Relaxed structures: Mn2B

The amount of O in Mn2B was varied, by putting it in place of one B atom in cells of 24 and 12 atoms. In each cell the atoms and the lattice relaxed.

Mn2B (I4/mcm), relaxed in HSE06:
{"group": "I4/mcm", "cell": {"a": 4.993, "c": 4.017}, "sites": [["B", "4a", 0, 0, 0.25], ["Mn", "8h", 0.156, 0.344, 0]]}

O substituting for B in Mn2B (I4/mcm), 12.5% O, relaxed in r2SCAN:
{"group": "I4", "cell": {"a": 7.136, "c": 8.215}, "sites": [["B", "2a", 0, 0, 0.3971], ["B", "2a", 0, 0, 0.6269], ["B", "2a", 0, 0, 0.8668], ["B", "4b", 0, 0.5, 0.1213], ["B", "4b", 0, 0.5, 0.3657], ["Mn", "8c", 0.0898, 0.2535, 0.9905], ["Mn", "8c", 0.0924, 0.2521, 0.4965], ["Mn", "8c", 0.0925, 0.7441, 0.2418], ["Mn", "8c", 0.0928, 0.7508, 0.7446], ["O", "2a", 0, 0, 0.2225]]}

O substituting for B in Mn2B (I4/mcm), 12.5% O, relaxed in PBEsol:
{"group": "I4", "cell": {"a": 7.114, "c": 8.197}, "sites": [["B", "2a", 0, 0, 0.3974], ["B", "2a", 0, 0, 0.6269], ["B", "2a", 0, 0, 0.8668], ["B", "4b", 0, 0.5, 0.1205], ["B", "4b", 0, 0.5, 0.3665], ["Mn", "8c", 0.0899, 0.2528, 0.9909], ["Mn", "8c", 0.0922, 0.7448, 0.2419], ["Mn", "8c", 0.0922, 0.7506, 0.7446], ["Mn", "8c", 0.0923, 0.2522, 0.4963], ["O", "2a", 0, 0, 0.221]]}

O substituting for B in Mn2B (I4/mcm), 12.5% O, relaxed in HSE06:
{"group": "I4", "cell": {"a": 7.099, "c": 8.112}, "sites": [["B", "2a", 0, 0, 0.3986], ["B", "2a", 0, 0, 0.6279], ["B", "2a", 0, 0, 0.8654], ["B", "4b", 0, 0.5, 0.1219], ["B", "4b", 0, 0.5, 0.3646], ["Mn", "8c", 0.0908, 0.2544, 0.9897], ["Mn", "8c", 0.0947, 0.2516, 0.4966], ["Mn", "8c", 0.0952, 0.7452, 0.2415], ["Mn", "8c", 0.0957, 0.7502, 0.7453], ["O", "2a", 0, 0, 0.2243]]}

O substituting for B in Mn2B (I4/mcm), 25% O, relaxed in r2SCAN:
{"group": "P4", "cell": {"a": 5.079, "c": 4.129}, "sites": [["B", "1a", 0, 0, 0.1989], ["B", "1b", 0.5, 0.5, 0.285], ["B", "1b", 0.5, 0.5, 0.7568], ["Mn", "4d", 0.1596, 0.6527, 0.5249], ["Mn", "4d", 0.1659, 0.3492, 0.0209], ["O", "1a", 0, 0, 0.5461]]}

O substituting for B in Mn2B (I4/mcm), 25% O, relaxed in PBEsol:
{"group": "P4", "cell": {"a": 5.062, "c": 4.114}, "sites": [["B", "1a", 0, 0, 0.1985], ["B", "1b", 0.5, 0.5, 0.283], ["B", "1b", 0.5, 0.5, 0.7592], ["Mn", "4d", 0.1599, 0.6544, 0.5241], ["Mn", "4d", 0.1649, 0.349, 0.0206], ["O", "1a", 0, 0, 0.5503]]}

O substituting for B in Mn2B (I4/mcm), 25% O, relaxed in HSE06:
{"group": "P4", "cell": {"a": 5.05, "c": 4.093}, "sites": [["B", "1a", 0, 0, 0.1977], ["B", "1b", 0.5, 0.5, 0.2869], ["B", "1b", 0.5, 0.5, 0.7527], ["Mn", "4d", 0.1572, 0.6504, 0.5272], ["Mn", "4d", 0.1687, 0.3484, 0.0203], ["O", "1a", 0, 0, 0.5428]]}
